Relaxed structures: HfTiS2Se2

In HfTiS2Se2, one S atom in 12 was replaced by N or P. All runs used one cell of 36 atoms, in which the atoms and the lattice relaxed.

N substituting for S in HfTiS2Se2 (C2/m), 1 in 12, relaxed in r2SCAN+D3(BJ):
36
Lattice="-3.8755 -5.3496 -5.439 3.8755 -5.3496 5.439 -9.5014 5.3496 5.5908" pbc="T T T"
Hf -5.303 -3.593 -2.649
Se -7.673 -3.583 -1.453
S -4.542 -5.35 -1.063
S -4.554 -1.774 -1.077
Ti -6.714 -1.789 0.07
S -2.151 -7.146 1.127
S -2.151 -3.553 1.127
S -2.173 0 1.143
S -8.867 -1.802 1.208
Se 0.949 -5.35 1.541
Se 0.933 -8.913 1.556
Se -5.696 -3.514 1.644
Se 0.933 -1.786 1.556
Se -5.758 0 1.635
Hf -1.425 -5.35 2.721
Hf -8.113 -3.69 2.715
Hf -1.428 -1.756 2.79
Hf -8.109 0 2.839
Se -3.779 -5.35 3.939
Se -10.462 -3.583 3.993
Se -3.797 -1.766 3.986
Se -10.474 0 4.006
Se -10.462 3.583 3.993
S -0.678 -3.575 4.362
S -7.372 -1.811 4.414
S -7.372 1.811 4.414
S -7.354 -5.35 4.49
Ti -2.839 -3.561 5.509
Ti -9.492 -1.801 5.557
Ti -9.492 1.801 5.557
Ti -2.986 0 5.707
S -4.991 -3.547 6.647
N -4.386 0 6.936
Se -1.821 -1.836 7.083
Hf -4.238 -1.66 8.154
Ti -5.626 0 11.007

P substituting for S in HfTiS2Se2 (C2/m), 1 in 12, relaxed in r2SCAN+D3(BJ):
36
Lattice="-3.8476 -5.3803 -5.4399 3.8476 -5.3803 5.4399 -9.4944 5.3803 5.6353" pbc="T T T"
Hf -5.25 -3.6 -2.642
Se -7.622 -3.561 -1.481
S -4.508 -5.38 -1.053
S -4.509 -1.789 -1.048
Ti -6.676 -1.788 0.093
Ti -13.335 0 0.202
S -2.139 -7.175 1.158
S -2.139 -3.586 1.158
S -8.822 -1.784 1.243
S -2.147 0 1.164
Se 0.956 -8.964 1.565
Se 0.964 -5.38 1.56
Se 0.956 -1.796 1.565
Se -5.732 -3.58 1.658
Se -5.721 0 1.66
Hf -1.393 -5.38 2.76
Hf -8.086 -3.601 2.848
Hf -1.403 -1.78 2.798
Hf -8.079 0 2.87
Se -3.763 -5.38 3.959
Se -3.774 -1.82 3.958
Se -10.442 -3.59 4.081
Se -10.434 0 4.071
Se -10.442 3.59 4.081
S -0.661 -3.591 4.392
S -7.346 -5.38 4.49
S -7.337 -1.79 4.485
S -7.337 1.79 4.485
Ti -2.828 -3.593 5.533
Ti -9.489 -1.806 5.633
Ti -2.911 0 5.576
Ti -9.489 1.806 5.633
P -5.032 0 6.643
S -4.974 -3.596 6.683
Se -1.884 -1.8 7.097
Hf -4.238 -1.779 8.288
